Relaxed structures: Sc2IrCrO8

In Sc2IrCrO8, every Sc atom was replaced by Al or Lu. Each began in the structure of Sc2IrCrO8, and the atoms and the lattice relaxed within its symmetry.

Sc2IrCrO8 (Cmmm), spin-polarized, relaxed in r2SCAN (VASP):
{"group": "Cmmm", "cell": {"a": 6.489, "b": 6.68, "c": 6.194}, "sites": [["Cr", "2b", 0, 0.5, 0], ["Ir", "2c", 0, 0.5, 0.5], ["O", "4g", 0.2163, 0, 0], ["O", "4h", 0.2092, 0, 0.5], ["O", "8n", 0, 0.3185, 0.2445], ["Sc", "4k", 0, 0, 0.2442]]}

Sc2IrCrO8 (Cmmm), spin-polarized, relaxed in PBEsol (VASP):
{"group": "Cmmm", "cell": {"a": 6.465, "b": 6.643, "c": 6.16}, "sites": [["Cr", "2b", 0, 0.5, 0], ["Ir", "2c", 0, 0.5, 0.5], ["O", "4g", 0.2178, 0, 0], ["O", "4h", 0.207, 0, 0.5], ["O", "8n", 0, 0.3193, 0.243], ["Sc", "4k", 0, 0, 0.2451]]}

Al2IrCrO8 (Cmmm), spin-polarized, relaxed in PBEsol (VASP):
{"group": "Cmmm", "cell": {"a": 6.166, "b": 6.313, "c": 5.849}, "sites": [["Al", "4k", 0, 0, 0.2438], ["Cr", "2b", 0, 0.5, 0], ["Ir", "2c", 0, 0.5, 0.5], ["O", "4g", 0.2015, 0, 0], ["O", "4h", 0.1916, 0, 0.5], ["O", "8n", 0, 0.3015, 0.2423]]}

Lu2IrCrO8 (Cmmm), spin-polarized, relaxed in PBEsol (VASP):
{"group": "Cmmm", "cell": {"a": 6.631, "b": 6.799, "c": 6.333}, "sites": [["Cr", "2b", 0, 0.5, 0], ["Ir", "2c", 0, 0.5, 0.5], ["Lu", "4k", 0, 0, 0.2463], ["O", "4g", 0.2276, 0, 0], ["O", "4h", 0.2143, 0, 0.5], ["O", "8n", 0, 0.3256, 0.244]]}

Al2IrCrO8 (Cmmm), held on the lattice of Sc2IrCrO8, spin-polarized, relaxed in r2SCAN (VASP):
{"group": "Cmmm", "cell": {"a": 6.489, "b": 6.681, "c": 6.193}, "sites": [["Al", "4k", 0, 0, 0.2413], ["Cr", "2b", 0, 0.5, 0], ["Ir", "2c", 0, 0.5, 0.5], ["O", "4g", 0.1956, 0, 0], ["O", "4h", 0.1957, 0, 0.5], ["O", "8n", 0, 0.3091, 0.2491]]}

Al2IrCrO8 (Cmmm), held on the lattice of Sc2IrCrO8, spin-polarized, relaxed in PBEsol (VASP):
{"group": "Cmmm", "cell": {"a": 6.464, "b": 6.644, "c": 6.158}, "sites": [["Al", "4k", 0, 0, 0.2421], ["Cr", "2b", 0, 0.5, 0], ["Ir", "2c", 0, 0.5, 0.5], ["O", "4g", 0.1979, 0, 0], ["O", "4h", 0.1943, 0, 0.5], ["O", "8n", 0, 0.3121, 0.2451]]}
